Relaxed structures: HfTiSe4

A uniaxial stress strained HfTiSe4 along [100]. Positive strain is tensile. Indices refer to the conventional cell of the ordered crystal (Cmmm). On the tetragonal axes of the simpler crystal in which Ti and Hf aren't told apart, [100] is of the type <110>. The atoms and the rest of the lattice relaxed, so that the only stress is the imposed one.

HfTiSe4 (Cmmm), unstable to distortion according to a learned potential, relaxed in r2SCAN (VASP):
{"group": "Cmmm", "cell": {"a": 8.834, "b": 8.921, "c": 3.707}, "sites": [["Hf", "2b", 0, 0.5, 0], ["Se", "4g", 0.1927, 0, 0], ["Se", "4j", 0, 0.296, 0.5], ["Ti", "2d", 0, 0, 0.5]]}

HfTiSe4 (Cmmm), unstable to distortion according to a learned potential, relaxed in vdW-DF-cx (VASP):
{"group": "Cmmm", "cell": {"a": 8.812, "b": 8.901, "c": 3.647}, "sites": [["Hf", "2b", 0, 0.5, 0], ["Se", "4g", 0.1947, 0, 0], ["Se", "4j", 0, 0.2928, 0.5], ["Ti", "2d", 0, 0, 0.5]]}

HfTiSe4 (Cmmm), unstable to distortion according to a learned potential, relaxed in LDA (SIESTA):
{"group": "Cmmm", "cell": {"a": 8.745, "b": 8.827, "c": 3.615}, "sites": [["Hf", "2b", 0, 0.5, 0], ["Se", "4g", 0.1957, 0, 0], ["Se", "4j", 0, 0.2928, 0.5], ["Ti", "2d", 0, 0, 0.5]]}

HfTiSe4 (Cmmm), +1.5% uniaxial strain along [100], relaxed in r2SCAN (VASP):
{"group": "Cmmm", "cell": {"a": 8.934, "b": 8.966, "c": 3.685}, "sites": [["Hf", "2b", 0, 0.5, 0], ["Se", "4h", 0.2041, 0.5, 0.5], ["Se", "4i", 0, 0.1926, 0], ["Ti", "2d", 0, 0, 0.5]]}

HfTiSe4 (Cmmm), +1.5% uniaxial strain along [100], relaxed in PBEsol (GPAW):
{"group": "Cmmm", "cell": {"a": 8.915, "b": 8.939, "c": 3.595}, "sites": [["Hf", "2b", 0, 0.5, 0], ["Se", "4h", 0.2078, 0.5, 0.5], ["Se", "4i", 0, 0.1946, 0], ["Ti", "2d", 0, 0, 0.5]]}

HfTiSe4 (Cmmm), +1.5% uniaxial strain along [100], relaxed in LDA (SIESTA):
{"group": "Cmmm", "cell": {"a": 8.843, "b": 8.876, "c": 3.59}, "sites": [["Hf", "2b", 0, 0.5, 0], ["Se", "4h", 0.2074, 0.5, 0.5], ["Se", "4i", 0, 0.1959, 0], ["Ti", "2d", 0, 0, 0.5]]}

HfTiSe4 (Cmmm), +3% uniaxial strain along [100], relaxed in r2SCAN (VASP):
{"group": "Cmmm", "cell": {"a": 8.946, "b": 9.099, "c": 3.664}, "sites": [["Hf", "2b", 0, 0.5, 0], ["Se", "4h", 0.2041, 0.5, 0.5], ["Se", "4i", 0, 0.1922, 0], ["Ti", "2d", 0, 0, 0.5]]}

HfTiSe4 (Cmmm), +3% uniaxial strain along [100], relaxed in PBEsol (GPAW):
{"group": "Cmmm", "cell": {"a": 8.932, "b": 9.071, "c": 3.569}, "sites": [["Hf", "2b", 0, 0.5, 0], ["Se", "4h", 0.2081, 0.5, 0.5], ["Se", "4i", 0, 0.1945, 0], ["Ti", "2d", 0, 0, 0.5]]}

HfTiSe4 (Cmmm), +3% uniaxial strain along [100], relaxed in LDA (SIESTA):
{"group": "Cmmm", "cell": {"a": 8.856, "b": 9.007, "c": 3.566}, "sites": [["Hf", "2b", 0, 0.5, 0], ["Se", "4h", 0.2076, 0.5, 0.5], ["Se", "4i", 0, 0.1958, 0], ["Ti", "2d", 0, 0, 0.5]]}

HfTiSe4 (Cmmm), +4.5% uniaxial strain along [100], relaxed in r2SCAN (VASP):
{"group": "Cmmm", "cell": {"a": 8.958, "b": 9.231, "c": 3.647}, "sites": [["Hf", "2b", 0, 0.5, 0], ["Se", "4h", 0.2041, 0.5, 0.5], ["Se", "4i", 0, 0.1915, 0], ["Ti", "2d", 0, 0, 0.5]]}

HfTiSe4 (Cmmm), +4.5% uniaxial strain along [100], relaxed in PBEsol (GPAW):
{"group": "Cmmm", "cell": {"a": 8.946, "b": 9.203, "c": 3.548}, "sites": [["Hf", "2b", 0, 0.5, 0], ["Se", "4h", 0.2082, 0.5, 0.5], ["Se", "4i", 0, 0.1939, 0], ["Ti", "2d", 0, 0, 0.5]]}

HfTiSe4 (Cmmm), +4.5% uniaxial strain along [100], relaxed in vdW-DF-cx (VASP):
{"group": "Cmmm", "cell": {"a": 8.947, "b": 9.207, "c": 3.575}, "sites": [["Hf", "2b", 0, 0.5, 0], ["Se", "4h", 0.2077, 0.5, 0.5], ["Se", "4i", 0, 0.1943, 0], ["Ti", "2d", 0, 0, 0.5]]}

HfTiSe4 (Cmmm), +4.5% uniaxial strain along [100], relaxed in LDA (SIESTA):
{"group": "Cmmm", "cell": {"a": 8.87, "b": 9.138, "c": 3.543}, "sites": [["Hf", "2b", 0, 0.5, 0], ["Se", "4h", 0.2077, 0.5, 0.5], ["Se", "4i", 0, 0.1954, 0], ["Ti", "2d", 0, 0, 0.5]]}

HfTiSe4 (Cmmm), +4.5% uniaxial strain along [100], other dimensions held, relaxed in r2SCAN (VASP):
{"group": "Cmmm", "cell": {"a": 8.92, "b": 9.231, "c": 3.708}, "sites": [["Hf", "2b", 0, 0.5, 0], ["Se", "4h", 0.203, 0.5, 0.5], ["Se", "4i", 0, 0.1905, 0], ["Ti", "2d", 0, 0, 0.5]]}

HfTiSe4 (Cmmm), +4.5% uniaxial strain along [100], other dimensions held, relaxed in PBEsol (GPAW):
{"group": "Cmmm", "cell": {"a": 8.897, "b": 9.203, "c": 3.623}, "sites": [["Hf", "2b", 0, 0.5, 0], ["Se", "4h", 0.2066, 0.5, 0.5], ["Se", "4i", 0, 0.1925, 0], ["Ti", "2d", 0, 0, 0.5]]}

HfTiSe4 (Cmmm), +4.5% uniaxial strain along [100], other dimensions held, relaxed in LDA (SIESTA):
{"group": "Cmmm", "cell": {"a": 8.828, "b": 9.138, "c": 3.616}, "sites": [["Hf", "2b", 0, 0.5, 0], ["Se", "4h", 0.2062, 0.5, 0.5], ["Se", "4i", 0, 0.1941, 0], ["Ti", "2d", 0, 0, 0.5]]}
